Relaxed structures: TaNbC2

Films of TaNbC2 with (11-20) faces were cut to different thicknesses. Each has the bulk's composition, and bare surfaces. The in-plane lattice was held at the bulk's, and all atoms relaxed.

The (11-20) surface of TaNbC2 (P-6m2), 3.7 Å film, relaxed in PBE (GPAW):
8
Lattice="4.4228 0 0 0 6.4228 0 0 0 14.856" pbc="T T F"
C 2.466 0.803 5.945
Ta 0.254 0.803 6.217
C 0.254 2.408 7.429
Nb 2.466 2.408 7.428
C 0.254 5.62 7.427
Nb 2.466 5.62 7.428
Ta 0.254 4.014 8.639
C 2.466 4.015 8.911

The (11-20) surface of TaNbC2 (P-6m2), 3.7 Å film, relaxed in r2SCAN (our DFT code):
8
Lattice="4.4206 0 0 0 6.4083 0 0 0 14.856" pbc="T T F"
C 2.464 0.802 5.949
Ta 0.254 0.801 6.228
C 0.254 2.402 7.43
Nb 2.464 2.403 7.429
C 0.254 5.606 7.426
Nb 2.464 5.607 7.427
Ta 0.254 4.006 8.628
C 2.464 4.006 8.907

The (11-20) surface of TaNbC2 (P-6m2), 5.6 Å film, relaxed in PBE (GPAW):
12
Lattice="4.4228 0 0 0 6.4228 0 0 0 16.7121" pbc="T T F"
C 2.466 1.191 6.283
Ta 0.254 1.026 6.508
C 0.254 5.414 6.667
Nb 2.466 5.577 6.881
Nb 2.466 1.947 8.356
C 0.254 1.959 8.356
C 2.466 4.051 8.356
Ta 0.254 4.162 8.356
Nb 2.466 5.577 9.831
C 0.254 5.414 10.045
Ta 0.254 1.026 10.204
C 2.466 1.191 10.429

The (11-20) surface of TaNbC2 (P-6m2), 5.6 Å film, relaxed in PBEsol (our DFT code):
12
Lattice="4.3888 0 0 0 6.3789 0 0 0 16.7121" pbc="T T F"
C 2.447 1.185 6.295
Ta 0.252 1.022 6.519
C 0.252 5.38 6.683
Nb 2.447 5.539 6.893
C 0.252 1.941 8.356
Nb 2.447 1.929 8.356
C 2.447 4.021 8.356
Ta 0.252 4.13 8.356
Nb 2.447 5.539 9.819
C 0.252 5.38 10.029
Ta 0.252 1.022 10.193
C 2.447 1.185 10.417

The (11-20) surface of TaNbC2 (P-6m2), 5.6 Å film, relaxed in r2SCAN (our DFT code):
12
Lattice="4.4206 0 0 0 6.4083 0 0 0 16.7121" pbc="T T F"
C 2.464 1.188 6.293
Ta 0.254 1.02 6.519
C 0.254 5.404 6.677
Nb 2.464 5.561 6.883
Nb 2.464 1.949 8.356
C 0.254 1.956 8.356
C 2.464 4.041 8.356
Ta 0.254 4.156 8.356
Nb 2.464 5.561 9.829
C 0.254 5.404 10.035
Ta 0.254 1.02 10.193
C 2.464 1.188 10.419

The (11-20) surface of TaNbC2 (P-6m2), 7.4 Å film, relaxed in PBE (GPAW):
16
Lattice="4.4228 0 0 0 6.4228 0 0 0 18.5681" pbc="T T F"
C 2.466 1.232 6.291
Ta 0.254 1.07 6.505
C 0.254 5.475 6.708
Nb 2.466 5.584 6.818
Nb 2.466 2.027 8.338
C 2.466 4.139 8.333
C 0.254 1.996 8.364
Ta 0.254 4.167 8.361
C 2.466 0.928 10.235
Ta 0.254 0.956 10.207
C 0.254 5.208 10.204
Nb 2.466 5.238 10.23
Nb 2.466 2.373 11.75
C 0.254 2.264 11.86
Ta 0.254 4.282 12.063
C 2.466 4.443 12.277

The (11-20) surface of TaNbC2 (P-6m2), 9.3 Å film, relaxed in PBE (GPAW):
20
Lattice="4.4228 0 0 0 6.4228 0 0 0 20.4242" pbc="T T F"
C 2.466 1.23 6.245
Ta 0.254 1.083 6.482
C 0.254 5.492 6.744
Nb 2.466 5.616 6.888
C 0.254 2.014 8.333
Nb 2.466 2.019 8.309
C 2.466 4.128 8.392
Ta 0.254 4.194 8.381
Ta 0.254 0.995 10.212
C 2.466 1.055 10.212
C 0.254 5.283 10.212
Nb 2.466 5.344 10.212
C 2.466 4.128 12.032
Ta 0.254 4.194 12.043
C 0.254 2.014 12.091
Nb 2.466 2.019 12.115
Nb 2.466 5.616 13.536
C 0.254 5.492 13.68
Ta 0.254 1.083 13.942
C 2.466 1.23 14.179

The (11-20) surface of TaNbC2 (P-6m2), 9.3 Å film, relaxed in PBEsol (our DFT code):
20
Lattice="4.3888 0 0 0 6.3789 0 0 0 20.4242" pbc="T T F"
C 2.447 1.22 6.264
Ta 0.252 1.079 6.502
C 0.252 5.461 6.788
Nb 2.447 5.58 6.923
C 0.252 1.993 8.34
Nb 2.447 1.999 8.32
C 2.447 4.095 8.411
Ta 0.252 4.16 8.402
Ta 0.252 0.993 10.212
C 2.447 1.053 10.212
C 0.252 5.254 10.212
Nb 2.447 5.31 10.212
C 2.447 4.095 12.013
Ta 0.252 4.16 12.022
C 0.252 1.993 12.085
Nb 2.447 1.999 12.104
Nb 2.447 5.58 13.501
C 0.252 5.461 13.636
Ta 0.252 1.079 13.922
C 2.447 1.22 14.16

The (11-20) surface of TaNbC2 (P-6m2), 9.3 Å film, relaxed in r2SCAN (our DFT code):
20
Lattice="4.4206 0 0 0 6.4083 0 0 0 20.4242" pbc="T T F"
C 2.464 1.23 6.25
Ta 0.254 1.082 6.494
C 0.254 5.495 6.781
Nb 2.464 5.602 6.899
C 0.254 2.01 8.341
Nb 2.464 2.009 8.312
C 2.464 4.113 8.398
Ta 0.254 4.183 8.387
Ta 0.254 0.988 10.212
C 2.464 1.049 10.212
C 0.254 5.265 10.212
Nb 2.464 5.332 10.212
C 2.464 4.113 12.026
Ta 0.254 4.183 12.037
C 0.254 2.01 12.083
Nb 2.464 2.009 12.112
Nb 2.464 5.602 13.526
C 0.254 5.495 13.643
Ta 0.254 1.082 13.93
C 2.464 1.23 14.174
